Relaxed structures: IrPt4Ni7

The amount of Pd in IrPt4Ni7 was varied, by putting it in place of one Ni atom (site 1 of 4) in cells of 48 and 12 atoms. In each cell the atoms and the lattice relaxed.

IrPt4Ni7 (P-3m1), spin-polarized, relaxed in LDA (SIESTA):
{"group": "P-3m1", "cell": {"a": 2.626, "c": 24.559}, "sites": [["Ir", "1b", 0, 0, 0.5], ["Ni", "1a", 0, 0, 0], ["Ni", "2c", 0, 0, 0.2462], ["Ni", "2d", "1/3", "2/3", 0.1711], ["Ni", "2d", "1/3", "2/3", 0.418], ["Pt", "2d", "1/3", "2/3", 0.6679], ["Pt", "2d", "1/3", "2/3", 0.9146]]}

Pd substituting for Ni (site 1 of 4) in IrPt4Ni7 (P-3m1), 3.57% Pd, spin-polarized, relaxed in PBEsol (our DFT code):
{"group": "P-3m1", "cell": {"a": 5.3, "c": 24.917}, "sites": [["Ir", "1b", 0, 0, 0.5], ["Ir", "3f", 0, 0.5, 0.5], ["Ni", "2c", 0, 0, 0.2475], ["Ni", "2d", "1/3", "2/3", 0.5815], ["Ni", "2d", "1/3", "2/3", 0.8269], ["Ni", "3e", 0, 0.5, 0], ["Ni", "6i", 0.0006, 0.5003, 0.2477], ["Ni", "6i", 0.1666, 0.3332, 0.4185], ["Ni", "6i", 0.168, 0.3359, 0.1726], ["Pd", "1a", 0, 0, 0], ["Pt", "2d", "1/3", "2/3", 0.0856], ["Pt", "2d", "1/3", "2/3", 0.3332], ["Pt", "6i", 0.1666, 0.3333, 0.6669], ["Pt", "6i", 0.1676, 0.3352, 0.9116]]}

Pd substituting for Ni (site 1 of 4) in IrPt4Ni7 (P-3m1), 14.3% Pd, spin-polarized, relaxed in PBEsol (our DFT code):
12
Lattice="2.6619 0 0 -1.3309 2.3053 0 0 0 25.1419" pbc="T T T"
Pd 0 0 0
Pt 1.331 0.768 2.349
Ni 0 1.537 4.446
Ni 0 0 6.301
Pt 1.331 0.768 8.425
Ni 0 1.537 10.546
Ir 0 0 12.571
Ni 1.331 0.768 14.596
Pt 0 1.537 16.717
Ni 0 0 18.84
Ni 1.331 0.768 20.696
Pt 0 1.537 22.792

Pd substituting for Ni (site 1 of 4) in IrPt4Ni7 (P-3m1), 14.3% Pd, spin-polarized, relaxed in HSE06 (our DFT code) (doubtful):
12
Lattice="2.6949 0 0 -1.3475 2.3339 0 0 0 25.8094" pbc="T T T"
Pd 0 0 0
Pt 1.347 0.778 2.392
Ni 0 1.556 4.487
Ni 0 0 6.483
Pt 1.347 0.778 8.658
Ni 0 1.556 10.807
Ir 0 0 12.905
Ni 1.347 0.778 15.002
Pt 0 1.556 17.151
Ni 0 0 19.326
Ni 1.347 0.778 21.322
Pt 0 1.556 23.418

Pd substituting for Ni (site 1 of 4) in IrPt4Ni7 (P-3m1), 14.3% Pd, spin-polarized, relaxed in LDA (SIESTA):
12
Lattice="2.64 0 0 -1.32 2.2863 0 0 0 24.8804" pbc="T T T"
Pd 0 0 0
Pt 1.32 0.762 2.324
Ni 0 1.524 4.4
Ni 0 0 6.232
Pt 1.32 0.762 8.333
Ni 0 1.524 10.436
Ir 0 0 12.44
Ni 1.32 0.762 14.445
Pt 0 1.524 16.547
Ni 0 0 18.649
Ni 1.32 0.762 20.48
Pt 0 1.524 22.556
